Relaxed structures: MgSc2S4

A uniaxial stress strained MgSc2S4 along [001]. Positive strain is tensile. The atoms and the rest of the lattice relaxed, so that the only stress is the imposed one.

MgSc2S4 (Fd-3m), -1.5% uniaxial strain along [001], relaxed in PBEsol (VASP):
{"group": "I4_1/amd", "origin": 2, "cell": {"a": 7.53, "c": 10.425}, "sites": [["Mg", "4b", 0, 0.25, 0.375], ["S", "16h", 0, 0.0185, 0.7552], ["Sc", "8c", 0, 0, 0]]}

MgSc2S4 (Fd-3m), +1.5% uniaxial strain along [001], relaxed in PBEsol (VASP):
{"group": "I4_1/amd", "origin": 2, "cell": {"a": 7.438, "c": 10.743}, "sites": [["Mg", "4b", 0, 0.25, 0.375], ["S", "16h", 0, 0.0134, 0.7606], ["Sc", "8c", 0, 0, 0]]}

MgSc2S4 (Fd-3m), +3% uniaxial strain along [001], relaxed in PBEsol (VASP):
{"group": "I4_1/amd", "origin": 2, "cell": {"a": 7.393, "c": 10.902}, "sites": [["Mg", "4b", 0, 0.25, 0.375], ["S", "16h", 0, 0.0109, 0.763], ["Sc", "8c", 0, 0, 0]]}

MgSc2S4 (Fd-3m), +3% uniaxial strain along [001], other dimensions held, relaxed in PBEsol (VASP):
{"group": "I4_1/amd", "origin": 2, "cell": {"a": 7.484, "c": 10.902}, "sites": [["Mg", "4b", 0, 0.25, 0.375], ["S", "16h", 0, 0.0134, 0.7618], ["Sc", "8c", 0, 0, 0]]}
